Relaxed structures: Ti8CN4

One point defect at a time was put into Ti8CN4: N vacancy (site 1 of 2); Ti vacancy (4-fold site); Ar interstitial. The perfect cell has 26 atoms. Its lattice was held, and the atoms relaxed.

Ti8CN4 (R-3m), relaxed in r2SCAN+D3(BJ):
{"group": "R-3m", "cell": {"a": 5.951, "c": 14.592}, "sites": [["C", "3a", 0, 0, 0], ["N", "3b", 0, 0, 0.5], ["N", "9d", 0, 0.5, 0.5], ["Ti", "6c", 0, 0, 0.2463], ["Ti", "18h", 0.0054, 0.5027, 0.7536]]}

A neutral N vacancy (site 1 of 2) in Ti8CN4 (R-3m), 26-atom cell, relaxed in r2SCAN:
{"group": "R-3m", "cell": {"a": 5.982, "c": 29.345}, "sites": [["C", "6c", 0, 0, 0.25], ["N", "3a", 0, 0, 0], ["N", "9d", 0, 0.5, 0.5], ["N", "9e", 0, 0.5, 0], ["Ti", "6c", 0, 0, 0.1281], ["Ti", "6c", 0, 0, 0.3741], ["Ti", "18h", 0.0053, 0.5026, 0.3726], ["Ti", "18h", 0.009, 0.5045, 0.8745]]}

A neutral N vacancy (site 1 of 2) in Ti8CN4 (R-3m), 26-atom cell, relaxed in PBEsol:
{"group": "R-3m", "cell": {"a": 5.946, "c": 29.094}, "sites": [["C", "6c", 0, 0, 0.2501], ["N", "3b", 0, 0, 0.5], ["N", "9d", 0, 0.5, 0.5], ["N", "9e", 0, 0.5, 0], ["Ti", "6c", 0, 0, 0.1261], ["Ti", "6c", 0, 0, 0.372], ["Ti", "18h", 0.0054, 0.5027, 0.8725], ["Ti", "18h", 0.0093, 0.5047, 0.3744]]}

A neutral N vacancy (site 1 of 2) in Ti8CN4 (R-3m), 26-atom cell, relaxed in r2SCAN+D3(BJ):
{"group": "R-3m", "cell": {"a": 5.951, "c": 29.183}, "sites": [["C", "6c", 0, 0, 0.2501], ["N", "3b", 0, 0, 0.5], ["N", "9d", 0, 0.5, 0.5], ["N", "9e", 0, 0.5, 0], ["Ti", "6c", 0, 0, 0.1256], ["Ti", "6c", 0, 0, 0.3722], ["Ti", "18h", 0.0048, 0.5024, 0.8728], ["Ti", "18h", 0.0075, 0.5038, 0.3746]]}

A neutral Ti vacancy (4-fold site) in Ti8CN4 (R-3m), 26-atom cell, relaxed in r2SCAN:
25
Lattice="-5.9817 0 0 -2.9908 5.1803 0 2.9908 1.7268 -9.7816" pbc="T T T"
Ti -2.982 3.412 -8.502
Ti 0.006 3.45 -8.468
Ti -4.497 6.05 -8.53
Ti -1.456 6.057 -8.502
N -2.989 5.179 -7.356
N -4.485 2.59 -7.302
N -1.49 2.579 -7.332
N -5.969 5.182 -7.332
Ti -2.989 1.726 -6.191
Ti -1.495 4.317 -6.172
Ti -0.003 1.778 -6.136
Ti -4.532 4.294 -6.136
C -0.005 3.457 -4.893
Ti -1.45 2.597 -3.606
Ti -5.965 5.137 -3.606
Ti -3.033 5.205 -3.578
N -1.505 4.323 -2.49
N -2.942 1.698 -2.383
N -0.057 1.692 -2.421
N -4.485 4.384 -2.421
Ti -5.93 3.423 -1.386
Ti -4.529 0.881 -1.349
Ti -3.027 3.482 -1.349
Ti -1.481 0.855 -1.211
C -8.948 5.166 -0.011

A neutral Ti vacancy (4-fold site) in Ti8CN4 (R-3m), 26-atom cell, relaxed in PBEsol:
25
Lattice="-5.9463 0 0 -2.9732 5.1497 0 2.9732 1.7166 -9.6982" pbc="T T T"
Ti -2.965 3.391 -8.425
Ti 0.005 3.43 -8.404
Ti -4.475 6.017 -8.445
Ti -1.446 6.022 -8.425
N -1.482 2.565 -7.268
N -2.97 5.148 -7.288
N -5.935 5.151 -7.268
N -4.46 2.575 -7.247
Ti -2.973 1.717 -6.13
Ti -0.001 1.766 -6.09
Ti -4.503 4.268 -6.09
Ti -1.478 4.287 -6.125
C -5.944 3.432 -4.844
Ti -1.445 2.584 -3.568
Ti -5.934 5.109 -3.568
Ti -3.013 5.173 -3.552
N -1.496 4.297 -2.464
N -2.932 1.693 -2.37
N -0.049 1.688 -2.408
N -4.459 4.348 -2.408
Ti -5.902 3.407 -1.362
Ti -4.504 0.872 -1.339
Ti -3.007 3.465 -1.339
Ti -1.469 0.848 -1.211
C -8.898 5.137 -0.012

A neutral Ti vacancy (4-fold site) in Ti8CN4 (R-3m), 26-atom cell, relaxed in r2SCAN+D3(BJ):
25
Lattice="-5.9515 0 0 -2.9757 5.1541 0 2.9757 1.718 -9.7278" pbc="T T T"
Ti -2.964 3.397 -8.458
Ti -4.47 6.017 -8.488
Ti -1.448 6.023 -8.458
Ti 0.007 3.432 -8.431
N -4.46 2.575 -7.262
N -1.48 2.563 -7.291
N -5.935 5.154 -7.291
N -2.971 5.151 -7.312
Ti -2.971 1.715 -6.145
Ti 0.002 1.763 -6.098
Ti -4.502 4.271 -6.098
Ti -1.485 4.293 -6.133
C -5.948 3.434 -4.861
Ti -1.45 2.585 -3.59
Ti -5.939 5.117 -3.59
Ti -3.02 5.179 -3.568
N -1.5 4.302 -2.476
N -2.936 1.695 -2.383
N -0.058 1.687 -2.409
N -4.466 4.361 -2.409
Ti -5.905 3.409 -1.368
Ti -4.507 0.88 -1.339
Ti -3.016 3.463 -1.339
Ti -1.48 0.855 -1.201
C -8.904 5.141 -0.012

A neutral Ar interstitial in Ti8CN4 (R-3m), 26-atom cell, relaxed in r2SCAN:
{"group": "C2/m", "cell": {"a": 10.361, "b": 5.982, "c": 10.373, "beta": 109.45}, "sites": [["Ar", "2d", 0, 0.5, 0.5], ["C", "2a", 0, 0, 0], ["C", "2c", 0, 0, 0.5], ["N", "4i", 0.2419, 0.5, 0.231], ["N", "4i", 0.2486, 0.5, 0.7494], ["N", "8j", 0.0033, 0.2489, 0.7543], ["Ti", "4i", 0.1183, 0, 0.3678], ["Ti", "4i", 0.1216, 0, 0.877], ["Ti", "4i", 0.124, 0.5, 0.3515], ["Ti", "4i", 0.1256, 0.5, 0.8708], ["Ti", "8j", 0.123, 0.2416, 0.1265], ["Ti", "8j", 0.1361, 0.2234, 0.6435]]}

A neutral Ar interstitial in Ti8CN4 (R-3m), 26-atom cell, relaxed in PBEsol:
{"group": "C2/m", "cell": {"a": 10.299, "b": 5.946, "c": 10.288, "beta": 109.49}, "sites": [["Ar", "2d", 0, 0.5, 0.5], ["C", "2a", 0, 0, 0], ["C", "2c", 0, 0, 0.5], ["N", "4i", 0.2423, 0.5, 0.2322], ["N", "4i", 0.2489, 0.5, 0.75], ["N", "8j", 0.0031, 0.2485, 0.755], ["Ti", "4i", 0.1183, 0, 0.3673], ["Ti", "4i", 0.1213, 0, 0.8764], ["Ti", "4i", 0.1227, 0.5, 0.3516], ["Ti", "4i", 0.1257, 0.5, 0.8715], ["Ti", "8j", 0.1234, 0.2416, 0.1271], ["Ti", "8j", 0.1348, 0.2254, 0.6439]]}

A neutral Ar interstitial in Ti8CN4 (R-3m), 26-atom cell, relaxed in r2SCAN+D3(BJ):
{"group": "C2/m", "cell": {"a": 10.308, "b": 5.951, "c": 10.317, "beta": 109.45}, "sites": [["Ar", "2d", 0, 0.5, 0.5], ["C", "2a", 0, 0, 0], ["C", "2c", 0, 0, 0.5], ["N", "4i", 0.2421, 0.5, 0.2315], ["N", "4i", 0.2485, 0.5, 0.7497], ["N", "8j", 0.0032, 0.249, 0.7542], ["Ti", "4i", 0.1189, 0, 0.3682], ["Ti", "4i", 0.1218, 0, 0.877], ["Ti", "4i", 0.1244, 0.5, 0.3529], ["Ti", "4i", 0.1256, 0.5, 0.8716], ["Ti", "8j", 0.1231, 0.2421, 0.1263], ["Ti", "8j", 0.1359, 0.2243, 0.6429]]}
